Relaxed structures: Ga3AlN4

In Ga3AlN4, every Ga atom was replaced by B, Y or In. Each began in the structure of Ga3AlN4, and the atoms and the lattice relaxed within its symmetry.

Ga3AlN4 (P-43m), relaxed in RPBE (GPAW):
{"group": "P-43m", "cell": {"a": 4.582}, "sites": [["Al", "1a", 0, 0, 0], ["Ga", "3c", 0, 0.5, 0.5], ["N", "4e", 0.2426, 0.2426, 0.2426]]}

B3AlN4 (P-43m), relaxed in RPBE (GPAW):
{"group": "P-43m", "cell": {"a": 3.863}, "sites": [["Al", "1a", 0, 0, 0], ["B", "3c", 0, 0.5, 0.5], ["N", "4e", 0.2688, 0.2688, 0.2688]]}

Y3AlN4 (P-43m), relaxed in PBEsol (VASP):
{"group": "P-43m", "cell": {"a": 5.014}, "sites": [["Al", "1a", 0, 0, 0], ["N", "4e", 0.2275, 0.2275, 0.2275], ["Y", "3c", 0, 0.5, 0.5]]}

Y3AlN4 (P-43m), relaxed in RPBE (GPAW):
{"group": "P-43m", "cell": {"a": 5.093}, "sites": [["Al", "1a", 0, 0, 0], ["N", "4e", 0.2283, 0.2283, 0.2283], ["Y", "3c", 0, 0.5, 0.5]]}

In3AlN4 (P-43m), relaxed in RPBE (GPAW):
{"group": "P-43m", "cell": {"a": 4.912}, "sites": [["Al", "1a", 0, 0, 0], ["In", "3c", 0, 0.5, 0.5], ["N", "4e", 0.2294, 0.2294, 0.2294]]}

In3AlN4 (P-43m), held on the lattice of Ga3AlN4, relaxed in PBEsol (VASP):
{"group": "P-43m", "cell": {"a": 4.466}, "sites": [["Al", "1a", 0, 0, 0], ["In", "3c", 0, 0.5, 0.5], ["N", "4e", 0.228, 0.228, 0.228]]}

In3AlN4 (P-43m), held on the lattice of Ga3AlN4, relaxed in RPBE (GPAW):
{"group": "P-43m", "cell": {"a": 4.582}, "sites": [["Al", "1a", 0, 0, 0], ["In", "3c", 0, 0.5, 0.5], ["N", "4e", 0.2285, 0.2285, 0.2285]]}
